Orthorhombic KTlCrO3 from first principles

The starting structure is that of CsNaTiO3 (Cmcm), with Ti replaced by Cr, Na replaced by Tl, and Cs replaced by K.

VASP relaxed the atoms and the lattice in PBE+U, with PBE PAW potentials (O, K_sv, Cr_pv, Tl_d), a 520 eV cutoff, Gaussian smearing of 0.05 eV, U = 3.7 eV on Cr d and 4×3×2 k-points along the computed cell's own vectors. r2SCAN was run once at that geometry, with no U, from the same starting spins. Its potential for Cr has the 3p shell in the core. The spins are collinear and spin–orbit coupling is left out, so no moment has an orbital part. An atom's moment is the part within a sphere round it, so the atoms' moments needn't add up to the cell's. In a test, such moments on V to Ni lay typically 0.2 to 0.4 μB from measured ordered moments. In a test, a search of spin orders like the one below ended with antiparallel spins for three in four known antiferromagnets, and with parallel ones for seven in eight ferromagnets.

Computing times, on virtual CPUs of a shared Intel Xeon server
Method | k-points | Work | Runs | Total CPU time
PBE+U (VASP) | 4×3×2 | 1 cell of 24 atoms, relaxed | 9 | 4.2 h
r2SCAN (VASP) | 4×3×2 | 1 cell of 24 atoms, fixed geometry | 1 | 84 min
A total includes any relaxation, mostly from another method's geometry, and further runs for band edges, spin states, other properties or references, whose cells and meshes can differ.

A machine-learned potential finds that the relaxed structure, once disturbed, distorts and gains about 66 meV per atom or more. The atoms moved far, or the cell changed much in shape, as it relaxed. So its bonds may not be those of the starting structure. The PBE+U formation energy is against the pure elements, each relaxed by the same method but with no U on Cr. It includes the fitted corrections of Wang et al. (2021) that the Materials Project uses: −0.687 eV for each O and −1.999 eV for each Cr. In a test on known compounds, such values lay typically 0.05 eV per atom from measured enthalpies, and over 0.18 in one case of ten. It doesn't show whether the crystal is stable against other compounds.

The crystal is orthorhombic (Cmcm). Its 24-atom cell in POSCAR format:
KTlCrO3
1.0
0 0 5.3832
2.8996 -7.2159 0
8.6989 7.2159 0
O K Cr Tl
12 4 4 4
Direct
0.75 0.7557 0.0814
0.5 0.1086 0.1086
0 0.3914 0.3914
0 0.1086 0.1086
0.5 0.3914 0.3914
0.25 0.7443 0.4186
0.75 0.2557 0.5814
0.5 0.6086 0.6086
0 0.8914 0.8914
0 0.6086 0.6086
0.5 0.8914 0.8914
0.25 0.2443 0.9186
0.25 0.6455 0.1182
0.75 0.8545 0.3818
0.25 0.1455 0.6182
0.75 0.3545 0.8818
0.75 0.9368 0.0211
0.25 0.5632 0.4789
0.75 0.4368 0.5211
0.25 0.0632 0.9789
0.75 0.39 0.2033
0.25 0.11 0.2967
0.75 0.89 0.7033
0.25 0.61 0.7967

Spin moments in μB, in the same order of atoms:
PBE+U: −0.06 0.00 0.00 0.00 0.00 −0.06 0.06 0.00 0.00 0.00 0.00 0.06 0.00 0.00 0.00 0.00 2.04 2.04 −2.04 −2.04 0.00 0.00 0.00 0.00
r2SCAN: −0.04 0.00 0.00 0.00 0.00 −0.04 0.04 0.00 0.00 0.00 0.00 0.04 0.00 0.00 0.00 0.00 1.92 1.92 −1.92 −1.92 0.00 0.00 0.00 0.00

Net spin moment of the 24-atom cell: PBE+U gives 0.00 μB, r2SCAN gives 0.00 μB
Formation energy: PBE+U gives −1.659 eV/atom
Volume: PBE+U gives 18.77 Å³ per atom

In PBE+U the state given has antiparallel spins that cancel, and a gap at the computed k-points. Its spins started with sizes of 4 μB on Cr. The cell was doubled to hold this order. The crystal was first relaxed from a start with parallel spins, and two other patterns of signs were then tried at that geometry. The lower lay 6 meV per atom of Cr below the first state, so it was relaxed in its turn and is the one given. The first had parallel spins, with a net moment of 8.00 μB for this cell. So small a difference leaves the true order open. The relaxation kept the symmetry of the atoms and their starting spins. Any distortions of under 0.02 Å were then averaged out.